Computed properties of CdHg5O6 (P-1)

This crystal was built from HgO (C2/c) by replacing 16.7% of the Hg by Cd in an ordered pattern.

Method
The geometry is from r2SCAN+D3(BJ) (VASP, 520 eV cutoff) under symmetry constraints. Single-point runs followed with the hybrid HSE06+D3(BJ) (VASP). Values from rev-vdW-DF2 (VASP) follow a separate relaxation.

Computing times, on virtual CPUs of a shared Intel Xeon server
Method | k-points | One run
r2SCAN+D3(BJ) (VASP) | 5×5×5 | 4 min on 4 CPUs
rev-vdW-DF2 (VASP) | 5×5×5 | 2 min on 8 CPUs
r2SCAN+D4 (VASP) | 5×5×5 | 5.3 min on 4 CPUs
HLE17 (VASP) | 5×5×5 | 4.4 min on 4 CPUs
HSE06+D3(BJ) (VASP) | 3×3×3 | 7.3 min on 16 CPUs
One run is the wall time to compute the 12-atom cell from scratch, at fixed geometry with those k-points, plus any analysis of its bands, orbitals and charges, which differs between methods.

Spin-orbit coupling is left out of the properties listed below, though the crystal holds Hg.

Structure
The crystal is triclinic, P-1 (No. 2), with a = 6.005 Å, b = 6.069 Å, c = 6.463 Å, α = 108.7°, β = 98.5°, γ = 117.0°. Its sites are O 2i (0.224, 0.324, 0.705), 2i (0.148, 0.393, 0.228), 2i (0.472, 0.055, 0.279); Cd 1h (1/2, 1/2, 1/2); Hg 2i (0.158, 0.820, 0.505), 1a (0, 0, 0), 2i (0.337, 0.676, 0.002). Cd has 6 O at 2.22 to 2.53 Å.

Stability
At 0 K, the machine-learned potential SevenNet-0+D3(BJ) finds no imaginary vibration at the zone centre. Its r2SCAN+D3(BJ) energy of mixing from HgO and CdO in the C2/c structure is +18 meV/atom.

Properties
Band gap (eV): r2SCAN+D3(BJ) gives 0.99, HSE06+D3(BJ) gives 1.72, rev-vdW-DF2 gives 0.69
Formation energy (eV/atom): r2SCAN+D3(BJ) gives −0.535, rev-vdW-DF2 gives −0.511
Volume per atom (Å³): r2SCAN+D3(BJ) gives 15.54, rev-vdW-DF2 gives 15.96
Harmonic-mean electron mass (m_e): rev-vdW-DF2 gives 0.962

In r2SCAN+D3(BJ) the gap is direct in this ordered cell; the valence edge is mainly O p and Hg d; the conduction edge is mainly O p and Hg d.